Computed properties of La2Cu3Al (P63/mmc)

The starting structure is a calculated one from the Alexandria database (agm005683012).

Method
Structure relaxed by r2SCAN in our DFT code. Also run on that structure: the hybrid HSE06 (our DFT code). Relaxed separately: PBEsol (our DFT code) and the machine-learned potential PET-OMat-S.

Computing times, on virtual CPUs of a shared Intel Xeon server
Method | k-points | One run
r2SCAN (our DFT code) | 6×6×4 | 84 s on 1 CPU
r2SCAN (VASP) | 6×6×4 | not given
PBEsol (our DFT code) | 6×6×4 | 46 s on 1 CPU
r2SCAN+SOC (our DFT code) | 6×6×4 | 2 min on 2 CPUs
HSE06 (our DFT code) | 6×6×4 | 2.1 min on 8 CPUs
PET-OMat-S | n/a | under 1 s on 1 CPU
One run is the wall time to compute the 12-atom cell from scratch, at fixed geometry with those k-points, plus any analysis of its bands, orbitals and charges, which differs between methods.

HSE06 tends to make a metal's bands too wide and its moments too large, so a GGA is often nearer to measurement. The density of states is a broadened average over interpolated bands, and can be 20% or more from the value at the Fermi level itself.

Structure
The crystal is hexagonal (P63/mmc). Its primitive cell in extended XYZ format, in Å:
12
Lattice="5.639 0 0 -2.8195 4.8835 0 0 0 8.4443" pbc="T T T"
Al 0 0 0
Al 0 0 4.222
Cu 2.819 3.365 2.111
Cu 0 1.518 6.333
Cu -1.505 4.124 6.333
Cu 4.324 0.759 2.111
Cu 1.315 0.759 2.111
Cu 1.505 4.124 6.333
La 0 3.256 0.395
La 2.82 1.628 8.049
La 2.82 1.628 4.617
La 0 3.256 3.827

Properties
Formation energy (eV/atom): r2SCAN gives −0.275, PBEsol gives −0.258, PET-OMat-S gives −0.264
Volume per atom (Å³): r2SCAN gives 19.38, PBEsol gives 18.60, PET-OMat-S gives 19.65
Bulk modulus (GPa): PBEsol gives 78, PET-OMat-S gives 60
Density of states within 0.4 eV of E_F (states/eV per atom): r2SCAN gives 0.47, HSE06 gives 0.39, PBEsol gives 0.52
Shear modulus (GPa): PBEsol gives 40, PET-OMat-S gives 29
Debye temperature from elasticity (K): PBEsol gives 290, PET-OMat-S gives 252
Highest phonon at Γ (cm⁻¹): PBEsol gives 284, PET-OMat-S gives 271

It has no band gap in r2SCAN. It has none in HSE06 either.

Stability
At 0 K, PBEsol finds no imaginary vibration at the zone centre.